Crystal record: NaLi2Bi3S6 (C2/m)

This crystal was modelled from NaBiS2 (R-3m) by replacing 66.7% of the Na by Li in an ordered pattern.

Method
The geometry is from PBE (our DFT code, 420 eV cutoff) under symmetry constraints. Single-point runs followed with PBEsol (GPAW).

Computing times, on virtual CPUs of a shared Intel Xeon (Granite Rapids) server
Method | k-points | One run
PBE (our DFT code) | 4×4×4 | 84 s on 1 CPU
PBEsol (GPAW) | 4×4×4 | not given
One run is the wall time to compute the 12-atom cell from scratch, at fixed geometry with those k-points, plus any analysis of its bands, orbitals and charges, which differs between methods.

Spin-orbit coupling is left out of the properties listed below, though the crystal holds Bi. The formation energy's elemental references include the S8 molecule.

Structure
The crystal is monoclinic (C2/m). Its primitive cell in fractional coordinates:
a, b, c = 6.965, 6.956, 6.907 Å; α, β, γ = 80.28°, 109.72°, 120.04°
Li 0.8395 0.679 0.5
Li 0.1605 0.321 0.5
Na 0.5 0 0.5
S 0.418 0.342 0.2519
S 0.7621 0 0.2578
S 0.076 0.658 0.2519
S 0.2379 0 0.7422
S 0.582 0.658 0.7481
S 0.924 0.342 0.7481
Bi 0 0 0
Bi 0.3334 0.6667 0
Bi 0.6666 0.3333 0

Na has 6 S at 2.86 to 2.87 Å; Li has 6 S at 2.72 to 2.85 Å; Bi has 6 S at 2.79 to 2.89 Å.

Stability
At 0 K, PBE finds it unstable, with imaginary vibration at the zone centre (down to 29i cm⁻¹).

Properties
Property | PBE | PBEsol
Band gap (eV) | 1.45 | 1.31
Formation energy (eV/atom) | −0.750 | n/a
Volume per atom (Å³) | 22.72 | n/a
Bulk modulus (GPa) | 41 | n/a
Harmonic-mean electron mass (m_e) | 0.261 | n/a
Long-wavelength refractive index | 3.01 | n/a

In PBE the gap is nearly direct in this ordered cell; the valence edge is mainly S p; the conduction edge is mainly Bi p and S s. Local-orbital optB88-vdW in the program SIESTA disagrees on the formation energy, giving −0.980 eV/atom.